Relaxed structures: Hg2SnGeAs4

One point defect at a time was put into Hg2SnGeAs4: Ge vacancy; Hg-on-As antisite. The perfect cell has 32 atoms. Its lattice was held, and the atoms relaxed.

A neutral Ge vacancy in Hg2SnGeAs4 (I-4), 32-atom cell, relaxed in r2SCAN:
{"group": "I-4", "cell": {"a": 8.568, "c": 23.469}, "sites": [["As", "8g", 0.0068, 0.2212, 0.9333], ["As", "8g", 0.0073, 0.2653, 0.1891], ["As", "8g", 0.008, 0.8514, 0.4449], ["As", "8g", 0.0117, 0.7317, 0.6906], ["Ge", "2a", 0, 0, 0], ["Ge", "2c", 0, 0.5, 0.25], ["Ge", "2d", 0, 0.5, 0.75], ["Hg", "4e", 0, 0, 0.252], ["Hg", "4f", 0, 0.5, 0.5285], ["Hg", "8g", 0.1995, 0.2634, 0.3763], ["Sn", "8g", 0.2352, 0.2371, 0.6254]]}

A neutral Ge vacancy in Hg2SnGeAs4 (I-4), 32-atom cell, relaxed in PBEsol:
{"group": "I-4", "cell": {"a": 8.52, "c": 23.471}, "sites": [["As", "8g", 0.004, 0.2646, 0.1882], ["As", "8g", 0.0046, 0.8504, 0.4477], ["As", "8g", 0.0074, 0.2219, 0.933], ["As", "8g", 0.0109, 0.7353, 0.6907], ["Ge", "2a", 0, 0, 0], ["Ge", "2c", 0, 0.5, 0.25], ["Ge", "2d", 0, 0.5, 0.75], ["Hg", "4e", 0, 0, 0.2501], ["Hg", "4f", 0, 0.5, 0.5277], ["Hg", "8g", 0.2041, 0.2584, 0.3771], ["Sn", "8g", 0.2333, 0.7633, 0.3756]]}

A neutral Hg-on-As antisite in Hg2SnGeAs4 (I-4), 32-atom cell, relaxed in r2SCAN:
32
Lattice="6.0582 -6.0582 0 -6.0582 -6.0582 0 0 6.0582 -11.7344" pbc="T T T"
Sn 3.002 3.005 -11.688
As -1.415 -4.453 -10.2
As -4.722 -1.643 -10.246
As 1.502 -1.63 -10.187
Hg -1.391 1.4 -10.117
Ge 0.018 -3.024 -8.825
Hg 3.027 0.035 -8.754
Hg -3.151 -0.273 -8.706
Ge 0.116 2.95 -8.692
As 1.479 -4.448 -7.453
As -1.344 -1.603 -7.353
As 4.732 -1.564 -7.439
As 1.602 1.674 -7.243
Hg 3.022 -2.89 -5.969
Sn 0.029 -6.01 -5.879
Sn 0.045 0.07 -5.86
Hg -2.852 -2.982 -5.662
As 4.353 -4.618 -4.45
As 1.591 -7.448 -4.346
As 1.582 -1.413 -4.34
As -1.482 -4.641 -4.209
Hg -0.15 -9.025 -3.116
Ge -3.097 -5.995 -2.96
Ge 2.98 -5.998 -2.946
Hg -0.03 -2.854 -2.792
As -4.583 -4.537 -1.679
As -1.739 -7.514 -1.583
As 1.534 -4.592 -1.504
As -1.739 -1.362 -1.479
Hg 0.114 -6.388 -0.195
Hg -6.048 -6.002 -0.091
Sn -3.044 -3.157 -0.054

A neutral Hg-on-As antisite in Hg2SnGeAs4 (I-4), 32-atom cell, relaxed in PBEsol:
32
Lattice="6.0248 -6.0248 0 -6.0248 -6.0248 0 0 6.0248 -11.7356" pbc="T T T"
Sn 2.991 2.977 -11.694
As -4.709 -1.632 -10.261
As -1.409 -4.459 -10.196
As 1.49 -1.591 -10.198
Hg -1.358 1.326 -10.124
Ge 0.015 -2.999 -8.838
Hg -3.208 -0.25 -8.691
Hg 2.981 0.045 -8.748
Ge 0.087 2.928 -8.701
As 4.687 -1.531 -7.451
As 1.492 -4.382 -7.431
As -1.361 -1.555 -7.391
As 1.608 1.692 -7.24
Sn 0.041 -5.975 -5.879
Hg 3.05 -2.858 -5.94
Sn 0.048 0.082 -5.871
Hg -2.79 -2.951 -5.687
As 1.595 -7.44 -4.357
As 4.336 -4.592 -4.433
As 1.567 -1.421 -4.348
As -1.463 -4.599 -4.207
Hg -0.126 -8.984 -3.117
Ge -3.084 -5.963 -2.962
Ge 2.958 -5.986 -2.935
Hg -0.018 -2.845 -2.8
As -4.565 -4.51 -1.66
As -1.715 -7.496 -1.605
As 1.508 -4.576 -1.503
As -1.709 -1.381 -1.464
Hg 0.083 -6.338 -0.198
Hg -6.021 -5.975 -0.091
Sn -3.024 -3.156 -0.015
